Computed properties of SrCaCu2 (Fm-3m)

SrCaCu2 was derived from SrCaAg2 (Fm-3m) by replacing Ag by Cu.

How was it computed?
We optimised the atoms and lattice with plane-wave r2SCAN in our DFT code, keeping the symmetry. For comparison we relaxed it with the hybrid HSE06 (our DFT code).

Computing times, on virtual CPUs of a shared AMD EPYC server
Method | k-points | One run
r2SCAN (our DFT code) | 9×9×9 | 28 s on 1 CPU
r2SCAN+SOC (our DFT code) | 9×9×9 | 42 s on 1 CPU
HSE06 (our DFT code) | 7×7×7 | 32 s on 4 CPUs
One run is the wall time to compute the 4-atom cell from scratch, at fixed geometry with those k-points, plus any analysis of its bands, orbitals and charges, which differs between methods.

The plasma energy is the unscreened one, from the bands' slopes on the Fermi surface, which was sampled on a fine grid of its own, and not on the k-mesh. It is not the plasmon's energy, which is shifted by transitions between bands. Among metals that have been measured, Drude fits to optical data mostly come within 10% of such values for simple and noble metals. They are up to about 40% lower for transition metals and their compounds, and lower still for strongly correlated ones. The resistivity is only the part that phonons cause in a perfect, ordered crystal, by the Boltzmann equation with harmonic phonons and no thermal expansion. In tests, half of 74 compounds measured 1.1 to 2 times r2SCAN's value, or 1.2 to 2.1 times PBEsol's, in part from their defects. A quarter measured more, carbides often several times as much, and a few about a third less than was computed. HSE06 tends to make a metal's bands too wide and its moments too large, so a GGA is often nearer to measurement.

Where are the atoms?
{"space_group": "Fm-3m (No. 225)", "abc_angstrom": [7.295, 7.295, 7.295], "angles": [90, 90, 90], "sites": [["Ca", "4b", 0, 0, 0.5], ["Sr", "4a", 0, 0, 0], ["Cu", "8c", 0.25, 0.25, 0.25]]}

What does the calculation predict?
Formation energy (eV/atom): r2SCAN gives 0.073, HSE06 gives 0.029
Volume per atom (Å³): r2SCAN gives 24.26, HSE06 gives 25.93
Resistivity from phonons at 300 K (mean over directions), in μΩ cm: r2SCAN gives 18.4
Drude plasma energy (mean over directions), in eV: r2SCAN gives 5.65

It has no band gap in r2SCAN. It has none in HSE06 either. LDA in the program VASP disagrees on the volume per atom, giving 22.10 Å³. OptPBE-vdW in the program VASP disagrees on the formation energy, giving −0.097 eV/atom.

What is known of its stability?
At 0 K, r2SCAN finds no imaginary vibration in a supercell of 32 atoms. In r2SCAN it is unstable against its elements.